Crystal record: SnGe5Se5Te (P3m1)

The starting structure is that of GeSe (Fm-3m), with 1/6 of the Ge replaced by Sn and 1/6 of the Se replaced by Te in one ordered arrangement.

Method
VASP relaxed the cell in r2SCAN, with PBE PAW potentials (Ge_d, Se, Sn_d, Te), a 500 eV cutoff, Gaussian smearing of 0.1 eV. That geometry also served for the hybrid HSE06 (VASP). A copy was also relaxed with PBEsol (GPAW).

Computing times, on virtual CPUs of a shared Intel Xeon server
Method | k-points | One run
r2SCAN (VASP) | 10×10×2 | not given
r2SCAN (GPAW) | 10×10×2 | 13 min on 8 CPUs
PBEsol (GPAW) | 10×10×2 | 4.3 min on 2 CPUs
TASK (GPAW) | 10×10×2 | 4.9 min on 2 CPUs
HSE12s (VASP) | 5×5×1 | not given
HSE06 (VASP) | 5×5×1 | not given
One run is the wall time to compute the 12-atom cell from scratch, at fixed geometry with those k-points, plus any analysis of its bands, orbitals and charges, which differs between methods.

Spin-orbit coupling is left out of the properties listed below, though the crystal holds Te.

Structure
Trigonal, P3m1 (No. 156), with a = 4.011 Å, c = 21.600 Å
Ge 1a (0, 0, 0.0007), 1b (1/3, 2/3, 0.1612), 1c (2/3, 1/3, 0.3212), 1a (0, 0, 0.4811), 1c (2/3, 1/3, 0.8248)
Se 1c (2/3, 1/3, 0.1011), 1a (0, 0, 0.2610), 1b (1/3, 2/3, 0.4210), 1c (2/3, 1/3, 0.5807), 1a (0, 0, 0.7652)
Sn 1b (1/3, 2/3, 0.6523)
Te 1b (1/3, 2/3, 0.9296)

Properties
Method | Band gap (eV) | Formation energy (eV/atom) | Volume per atom (Å³) | Harmonic-mean electron mass (m_e)
r2SCAN | 0.43 | −0.176 | 25.08 | 0.264
HSE06 | 0.57 | n/a | n/a | n/a
PBEsol | n/a | −0.251 | 23.13 | n/a

In r2SCAN the gap is indirect; the valence edge is mainly Ge s, Se p and Te p. mBJ in the program VASP has no result, as it failed a test of convergence.

Stability
At 0 K, the machine-learned potential PET-MAD-S 1.6 finds no imaginary vibration in a supercell of 48 atoms.